Computed properties of Zn3SSeTe (Cm)

The starting structure is that of ZnSe (F-43m), with 1/3 of the Se replaced by Te and 1/3 of the Se replaced by S in one ordered arrangement.

PBE: plane-wave DFT (Quantum ESPRESSO), gave the structure
HSE06@PBE: hybrid DFT (GPAW), at the PBE geometry
PET-MAD-S 1.6+D3(BJ): machine-learned potential, relaxed for itself

Computing times, on virtual CPUs of a shared server
Method | k-points | One run
PBE (Quantum ESPRESSO) | 6×5×6 | 99 s on 4 CPUs
HSE06@PBE (GPAW) | 4×3×4 | not given
PET-MAD-S 1.6+D3(BJ) | n/a | under 1 s on 1 CPU
One run is the wall time to compute the 6-atom cell from scratch, at fixed geometry with those k-points, plus any analysis of its bands, orbitals and charges, which differs between methods.

Spin-orbit coupling is left out of the properties listed below, though the crystal holds Te. The formation energy's elemental references include the S8 molecule.

{"space_group": "Cm (No. 8)", "abc_angstrom": [13.559, 4.095, 5.763], "angles": [90, 115.12, 90], "sites": [["S", "2a", 0.1689, 0, 0.4209], ["Zn", "2a", 0.0065, 0, 0.039], ["Zn", "2a", 0.6747, 0, 0.6485], ["Zn", "2a", 0.3189, 0, 0.3142], ["Se", "2a", 0.8304, 0, 0.0795], ["Te", "2a", 0.5006, 0, 0.748]]}

At 0 K, PET-MAD-S 1.6+D3(BJ) finds no imaginary vibration in a supercell of 48 atoms.

Property | Method and value
Band gap (eV) | PBE gives 0.97, HSE06@PBE gives 1.83
Formation energy (eV/atom) | PBE gives −0.629, PET-MAD-S 1.6+D3(BJ) gives −0.798
Volume per atom (Å³) | PBE gives 24.15, PET-MAD-S 1.6+D3(BJ) gives 22.98
Bulk modulus (GPa) | PET-MAD-S 1.6+D3(BJ) gives 62
Harmonic-mean electron mass (m_e) | PBE gives 0.105

In PBE the gap is direct. The force field Stillinger-Weber disagrees on the bulk modulus, giving 82 GPa.